Crystal record: Mg4Rh2IrAu (R-3m)

This crystal was built from Mg4Rh2PtAu (R-3m) by replacing Pt by Ir.

How was it computed?
The geometry is from r2SCAN (VASP, 450 eV cutoff) under symmetry constraints. Values from PBEsol (VASP) and the machine-learned potential SevenNet-0 follow a separate relaxation.

Computing times, on virtual CPUs of a shared Intel Xeon server
Method | k-points | One run
r2SCAN (VASP) | 9×9×9 | not given
r2SCAN (GPAW) | 9×9×9 | 7.1 min on 8 CPUs
PBEsol (VASP) | 9×9×9 | not given
mBEEF (VASP) | 9×9×9 | not given
MS2 (VASP) | 9×9×9 | not given
HSE06 (VASP) | 8×8×8 | not given
SevenNet-0 | n/a | under 1 s on 1 CPU
One run is the wall time to compute the 8-atom cell from scratch, at fixed geometry with those k-points, plus any analysis of its bands, orbitals and charges, which differs between methods. HSE06 (VASP) takes its exact exchange from every second k-point along each axis.

The density of states is a broadened average over interpolated bands, and can be 20% or more from the value at the Fermi level itself.

Where are the atoms?
{"space_group": "R-3m (No. 166, hexagonal axes)", "abc_angstrom": [4.412, 4.412, 21.579], "angles": [90, 90, 120], "sites": [["Mg", "6c", 0, 0, 0.1221], ["Mg", "6c", 0, 0, 0.3721], ["Rh", "6c", 0, 0, 0.2486], ["Ir", "3a", 0, 0, 0], ["Au", "3b", 0, 0, 0.5]]}

What does the calculation predict?
Method | Formation energy (eV/atom) | Volume per atom (Å³) | Bulk modulus (GPa) | Density of states at E_F (states/eV per atom)
r2SCAN | −0.525 | 15.16 | n/a | 0.36
PBEsol | −0.434 | 15.08 | n/a | 0.38
SevenNet-0 | −0.483 | 15.68 | 114 | n/a

It has no band gap in r2SCAN, and the states at the Fermi level are mainly Rh d and Ir d. It has none in HSE06 either.

What is known of its stability?
At 0 K, SevenNet-0 finds no imaginary vibration in a supercell of 32 atoms.